Relaxed structures: Cr2FeGaN

One point defect at a time was put into Cr2FeGaN: Ga-on-Cr antisite; Cr-on-Fe antisite; Fe-on-Ga antisite. The perfect cell has 30 atoms. Its lattice was held, and the atoms relaxed.

A neutral Ga-on-Cr antisite in Cr2FeGaN (P4/mmm), 30-atom cell, spin-polarized, relaxed in PBEsol (doubtful):
{"group": "C2/m", "cell": {"a": 10.601, "b": 7.526, "c": 8.361, "beta": 108.03}, "sites": [["Cr", "2c", 0, 0, 0.5], ["Cr", "4g", 0, 0.2506, 0], ["Cr", "4i", 0.1652, 0, 0.1611], ["Cr", "4i", 0.1687, 0.5, 0.1671], ["Cr", "8j", 0.1622, 0.25, 0.6614], ["Fe", "4i", 0.0827, 0, 0.8329], ["Fe", "4i", 0.0876, 0.5, 0.8374], ["Fe", "4i", 0.2458, 0, 0.4945], ["Ga", "2d", 0, 0.5, 0.5], ["Ga", "4e", 0.25, 0.25, 0], ["Ga", "8j", 0.0861, 0.2469, 0.3279], ["N", "2a", 0, 0, 0], ["N", "2b", 0, 0.5, 0], ["N", "4i", 0.1664, 0, 0.6664], ["N", "4i", 0.1761, 0.5, 0.6764]]}

A neutral Ga-on-Cr antisite in Cr2FeGaN (P4/mmm), 30-atom cell, spin-polarized, relaxed in r2SCAN+rVV10 (doubtful):
{"group": "C2/m", "cell": {"a": 10.872, "b": 7.893, "c": 8.454, "beta": 105.62}, "sites": [["Cr", "2c", 0, 0, 0.5], ["Cr", "4g", 0, 0.2524, 0], ["Cr", "4i", 0.1715, 0.5, 0.1647], ["Cr", "4i", 0.1746, 0, 0.1384], ["Cr", "8j", 0.1563, 0.2531, 0.6554], ["Fe", "4i", 0.0658, 0, 0.8194], ["Fe", "4i", 0.0763, 0.5, 0.8235], ["Fe", "4i", 0.2385, 0, 0.4929], ["Ga", "2d", 0, 0.5, 0.5], ["Ga", "4e", 0.25, 0.25, 0], ["Ga", "8j", 0.0864, 0.2488, 0.3289], ["N", "2a", 0, 0, 0], ["N", "2b", 0, 0.5, 0], ["N", "4i", 0.1621, 0, 0.6666], ["N", "4i", 0.1832, 0.5, 0.6771]]}

A neutral Cr-on-Fe antisite in Cr2FeGaN (P4/mmm), 30-atom cell, spin-polarized, relaxed in PBEsol:
{"group": "C2/m", "cell": {"a": 10.601, "b": 7.526, "c": 8.361, "beta": 108.03}, "sites": [["Cr", "2a", 0, 0, 0], ["Cr", "4f", 0.25, 0.25, 0.5], ["Cr", "4i", 0.0832, 0.5, 0.333], ["Cr", "4i", 0.0837, 0, 0.3341], ["Cr", "4i", 0.2492, 0.5, 0.9994], ["Cr", "8j", 0.0838, 0.2508, 0.8329], ["Fe", "2b", 0, 0.5, 0], ["Fe", "4i", 0.1659, 0.5, 0.6651], ["Fe", "4i", 0.1676, 0, 0.6678], ["Ga", "4h", 0, 0.2504, 0.5], ["Ga", "8j", 0.1666, 0.2502, 0.1669], ["N", "4i", 0.0832, 0.5, 0.8332], ["N", "4i", 0.0841, 0, 0.8322], ["N", "4i", 0.2498, 0.5, 0.5]]}

A neutral Cr-on-Fe antisite in Cr2FeGaN (P4/mmm), 30-atom cell, spin-polarized, relaxed in r2SCAN+rVV10 (doubtful: the cells may differ in a second way, such as a distortion that only some of them made, so their differences needn't come from the stated change):
{"group": "C2/m", "cell": {"a": 10.872, "b": 7.893, "c": 8.454, "beta": 105.62}, "sites": [["Cr", "2a", 0, 0, 0], ["Cr", "4f", 0.25, 0.25, 0.5], ["Cr", "4i", 0.0803, 0, 0.3391], ["Cr", "4i", 0.0815, 0.5, 0.3341], ["Cr", "4i", 0.244, 0.5, 0.0137], ["Cr", "8j", 0.0882, 0.2505, 0.8267], ["Fe", "2b", 0, 0.5, 0], ["Fe", "4i", 0.1636, 0, 0.6587], ["Fe", "4i", 0.1719, 0.5, 0.6718], ["Ga", "4h", 0, 0.25, 0.5], ["Ga", "8j", 0.1636, 0.2474, 0.1667], ["N", "4i", 0.0851, 0.5, 0.8344], ["N", "4i", 0.0852, 0, 0.8309], ["N", "4i", 0.249, 0.5, 0.5008]]}

A neutral Fe-on-Ga antisite in Cr2FeGaN (P4/mmm), 30-atom cell, spin-polarized, relaxed in PBEsol (doubtful):
{"group": "C2/m", "cell": {"a": 10.601, "b": 7.526, "c": 8.361, "beta": 108.03}, "sites": [["Cr", "4e", 0.25, 0.25, 0], ["Cr", "4i", 0.0829, 0, 0.8231], ["Cr", "4i", 0.0833, 0.5, 0.8335], ["Cr", "4i", 0.2437, 0, 0.5026], ["Cr", "8j", 0.0802, 0.2451, 0.3393], ["Fe", "2c", 0, 0, 0.5], ["Fe", "4g", 0, 0.2493, 0], ["Fe", "8j", 0.1645, 0.2472, 0.6641], ["Ga", "2d", 0, 0.5, 0.5], ["Ga", "4i", 0.1658, 0, 0.1684], ["Ga", "4i", 0.1667, 0.5, 0.1681], ["N", "4f", 0.25, 0.25, 0.5], ["N", "8j", 0.0837, 0.2501, 0.8331]]}

A neutral Fe-on-Ga antisite in Cr2FeGaN (P4/mmm), 30-atom cell, spin-polarized, relaxed in r2SCAN+rVV10 (doubtful: the cells may differ in a second way, such as a distortion that only some of them made, so their differences needn't come from the stated change):
{"group": "C2/m", "cell": {"a": 10.872, "b": 7.893, "c": 8.454, "beta": 105.62}, "sites": [["Cr", "4e", 0.25, 0.25, 0], ["Cr", "4i", 0.0743, 0, 0.8512], ["Cr", "4i", 0.0915, 0.5, 0.8194], ["Cr", "4i", 0.2402, 0.5, 0.5228], ["Cr", "8j", 0.0865, 0.2535, 0.3277], ["Fe", "2c", 0, 0, 0.5], ["Fe", "4g", 0, 0.2592, 0], ["Fe", "8j", 0.1618, 0.1953, 0.6611], ["Ga", "2d", 0, 0.5, 0.5], ["Ga", "4i", 0.1627, 0.5, 0.16], ["Ga", "4i", 0.1642, 0, 0.1632], ["N", "4f", 0.25, 0.25, 0.5], ["N", "8j", 0.0838, 0.2491, 0.83]]}
